Crystal record: Ag2HfZn3 (P4/mmm)

This crystal was modelled from Mg2HfZn3 (P4/mmm) by replacing Mg by Ag.

How was it computed?
We optimised the atoms and lattice with plane-wave r2SCAN in our DFT code, keeping the symmetry. For comparison we relaxed it with PBEsol (our DFT code).

Computing times, on virtual CPUs of a shared Intel Xeon server
Method | k-points | One run
r2SCAN (our DFT code) | 12×12×4 | 1.7 min on 1 CPU
PBEsol (our DFT code) | 12×12×4 | 66 s on 1 CPU
MS2 (VASP) | 12×12×4 | not given
MS1 (VASP) | 12×12×4 | not given
HSE06 (our DFT code) | 10×10×3 | 81 s on 4 CPUs
One run is the wall time to compute the 6-atom cell from scratch, at fixed geometry with those k-points, plus any analysis of its bands, orbitals and charges, which differs between methods.

The plasma energy is the unscreened one, from the bands' slopes on the Fermi surface, which was sampled on a fine grid of its own, and not on the k-mesh. It is not the plasmon's energy, which is shifted by transitions between bands. Among metals that have been measured, Drude fits to optical data mostly come within 10% of such values for simple and noble metals. They are up to about 40% lower for transition metals and their compounds, and lower still for strongly correlated ones. The mean over directions is a root mean square. Spin-orbit coupling can matter with Hf: in tests on metals with 5d elements, it lowered the plasma energy by 5% typically and 17% at most. The product ρλ of resistivity and mean free path follows from the Fermi surface alone, which was sampled on a fine grid of its own, and not on the k-mesh. It assumes one mean free path λ for all electrons, and gives neither ρ nor λ by itself. The smaller it is, the less resistivity a thin film's or wire's surfaces add. As a guide to real films it is rough: among metals that have been measured, fits to resistivity against thickness match it for some, and are larger for most, at times tenfold. The mean over directions is a harmonic one, and can be far from the value in any one direction: here the values in the basal plane and along c differ by a factor of up to 2.6. Spin-orbit coupling can matter with Hf: in tests on W and Pt, it raised ρλ by 10 to 25%.

What does the calculation predict?
Property | r2SCAN | PBEsol
Formation energy (eV/atom) | −0.097 | −0.122
Volume per atom (Å³) | 16.25 | 15.88
Drude plasma energy (mean over directions), in eV | 5.63 | 5.55
Resistivity times mean free path, ρλ (mean over directions), in 10⁻¹⁶ Ω m² | 12.1 | 11.8

It has no band gap in r2SCAN. It has none in HSE06 either.

What is known of its stability?
At 0 K, PBEsol finds an imaginary vibration in a supercell of 192 atoms, which may only come from too few k-points.

Where are the atoms?
The crystal is tetragonal (P4/mmm). Its primitive cell in extended XYZ format, in Å:
6
Lattice="3.0345 0 0 0 3.0345 0 0 0 10.5871" pbc="T T T"
Ag 0 0 3.592
Ag 0 0 6.995
Zn 1.517 1.517 5.294
Zn 1.517 1.517 1.915
Zn 1.517 1.517 8.672
Hf 0 0 0